Relaxed structures: Sn2STe

In Sn2STe, a fraction x of the Te atoms was replaced by Se. Every composition used one cell of 8 atoms with 2 of these sites, and the atoms and the lattice relaxed.

Sn2STe (Pmn21), relaxed in r2SCAN+rVV10 (our DFT code):
{"group": "Pmn2_1", "cell": {"a": 4.18, "b": 11.628, "c": 4.723}, "sites": [["S", "2a", 0, 0.907, 0.52], ["Sn", "2a", 0, 0.1222, 0.3696], ["Sn", "2a", 0, 0.6452, 0.0923], ["Te", "2a", 0, 0.3909, 0.0181]]}

Sn2STe (Pmn21), relaxed in rVV10 (our DFT code):
{"group": "Pmn2_1", "cell": {"a": 4.288, "b": 11.88, "c": 4.758}, "sites": [["S", "2a", 0, 0.9037, 0.5035], ["Sn", "2a", 0, 0.1197, 0.3607], ["Sn", "2a", 0, 0.6471, 0.1046], ["Te", "2a", 0, 0.3924, 0.0312]]}

Sn2STe (Pmn21), relaxed in LDA (GPAW):
{"group": "Pmn2_1", "cell": {"a": 4.148, "b": 11.323, "c": 4.501}, "sites": [["S", "2a", 0, 0.9012, 0.5039], ["Sn", "2a", 0, 0.1242, 0.3724], ["Sn", "2a", 0, 0.6542, 0.0924], ["Te", "2a", 0, 0.3923, 0.0313]]}

Sn2STe (Pmn21), relaxed in SCAN+rVV10 (VASP):
{"group": "Pmn2_1", "cell": {"a": 4.156, "b": 11.541, "c": 4.761}, "sites": [["S", "2a", 0, 0.9062, 0.523], ["Sn", "2a", 0, 0.1234, 0.3723], ["Sn", "2a", 0, 0.6478, 0.0917], ["Te", "2a", 0, 0.3915, 0.0131]]}

Sn4S2TeSe (Pm), relaxed in r2SCAN+rVV10 (our DFT code):
{"group": "Pm", "cell": {"a": 4.659, "b": 4.107, "c": 11.473, "beta": 90.22}, "sites": [["S", "1a", 0.5096, 0, 0.0901], ["S", "1b", 0.0113, 0.5, 0.8996], ["Se", "1a", 0.0197, 0, 0.6093], ["Sn", "1a", 0.0719, 0, 0.3692], ["Sn", "1a", 0.3699, 0, 0.8701], ["Sn", "1b", 0.6353, 0.5, 0.6481], ["Sn", "1b", 0.8684, 0.5, 0.1208], ["Te", "1b", 0.5139, 0.5, 0.3928]]}

Sn4S2TeSe (Pm), relaxed in rVV10 (our DFT code):
{"group": "Pm", "cell": {"a": 4.681, "b": 4.218, "c": 11.76, "beta": 90.31}, "sites": [["S", "1a", 0.4959, 0, 0.0931], ["S", "1b", 0.9982, 0.5, 0.8976], ["Se", "1a", 0.0329, 0, 0.6092], ["Sn", "1a", 0.0787, 0, 0.3693], ["Sn", "1a", 0.3646, 0, 0.8734], ["Sn", "1b", 0.6416, 0.5, 0.6468], ["Sn", "1b", 0.8639, 0.5, 0.1186], ["Te", "1b", 0.5243, 0.5, 0.392]]}

Sn4S2TeSe (Pm), relaxed in LDA (GPAW):
{"group": "Pm", "cell": {"a": 4.442, "b": 4.081, "c": 11.193, "beta": 90.32}, "sites": [["S", "1a", 0.4968, 0, 0.0955], ["S", "1b", 0.0005, 0.5, 0.8952], ["Se", "1a", 0.0335, 0, 0.6096], ["Sn", "1a", 0.0617, 0, 0.363], ["Sn", "1a", 0.3779, 0, 0.869], ["Sn", "1b", 0.6325, 0.5, 0.653], ["Sn", "1b", 0.8762, 0.5, 0.1234], ["Te", "1b", 0.5208, 0.5, 0.3912]]}

Sn4S2TeSe (Pm), relaxed in SCAN+rVV10 (VASP):
{"group": "Pm", "cell": {"a": 4.672, "b": 4.098, "c": 11.472, "beta": 90.09}, "sites": [["S", "1a", 0.508, 0, 0.0882], ["S", "1b", 0.0102, 0.5, 0.8985], ["Se", "1a", 0.0212, 0, 0.611], ["Sn", "1a", 0.0742, 0, 0.3713], ["Sn", "1a", 0.3697, 0, 0.8681], ["Sn", "1b", 0.6353, 0.5, 0.6496], ["Sn", "1b", 0.8653, 0.5, 0.1204], ["Te", "1b", 0.516, 0.5, 0.3929]]}

Sn2SSe (Pmn21), relaxed in r2SCAN+rVV10 (our DFT code):
{"group": "Pmn2_1", "cell": {"a": 4.041, "b": 11.385, "c": 4.519}, "sites": [["S", "2a", 0, 0.9027, 0.4972], ["Se", "2a", 0, 0.3953, 0.0185], ["Sn", "2a", 0, 0.1274, 0.3724], ["Sn", "2a", 0, 0.6354, 0.1118]]}
